Crystal record: LuFe2Si3 (I4/mmm)

The starting structure is that of ScNi2Si3 (I4/mmm), with Ni replaced by Fe, and Sc replaced by Lu.

VASP relaxed the atoms and the lattice in PBE, with PBE PAW potentials (Si, Fe_pv, Lu_3), a 520 eV cutoff, Gaussian smearing of 0.1 eV and 7×7×7 k-points along the computed cell's own vectors. The spins are collinear and spin–orbit coupling is left out, so no moment has an orbital part. An atom's moment is the part within a sphere round it, so the atoms' moments needn't add up to the cell's. In a test, such moments on V to Ni lay typically 0.2 to 0.4 μB from measured ordered moments. In a test, a search of spin orders like the one below ended with antiparallel spins for three in four known antiferromagnets, and with parallel ones for seven in eight ferromagnets.

Computing times, on virtual CPUs of a shared server
Method | k-points | Work | Runs | Total CPU time
PBE (VASP) | 7×7×7 | 1 cell of 12 atoms, relaxed | 10 | 5.5 h
A total includes any relaxation, mostly from another method's geometry, and further runs for band edges, spin states, other properties or references, whose cells and meshes can differ.

The PBE formation energy is against the pure elements, each relaxed by the same method, and has no fitted corrections. In a test on known compounds, such values lay typically 0.05 eV per atom from measured enthalpies, and over 0.18 in one case of ten. It doesn't show whether the crystal is stable against other compounds.

Net spin moment of the 12-atom cell: PBE gives 1.92 μB
Formation energy: PBE gives −0.477 eV/atom
Volume: PBE gives 14.93 Å³ per atom

In PBE the state given has parallel spins, and no gap or one of under 0.1 eV. Its spins started with sizes of 3 μB on Fe. The crystal was first relaxed from a start with parallel spins, and two other patterns of signs were then tried at that geometry. The first state is the one given. The nearest other had no atom with a moment of 0.1 μB or more, with a net moment of 0.00 μB for this cell, and lay 18 meV per atom of Fe above it. An order that wasn't tried may lie lower. The relaxation kept the symmetry of the atoms and their starting spins. Any distortions of under 0.02 Å were then averaged out.

The crystal is tetragonal, I4/mmm (No. 139), with a = 3.874 Å, c = 23.873 Å. These and the sites are of the conventional cell, and the computed one has 12 atoms.

Element | Site | Position | Spin moment in PBE (μB)
Si | 8g | 0, 1/2, 0.0501 | 0.00
Si | 4e | 0, 0, 0.3042 | −0.04
Fe | 4d | 0, 1/2, 1/4 | 0.98
Fe | 4e | 0, 0, 0.4024 | 0.02
Lu | 4e | 0, 0, 0.1515 | −0.01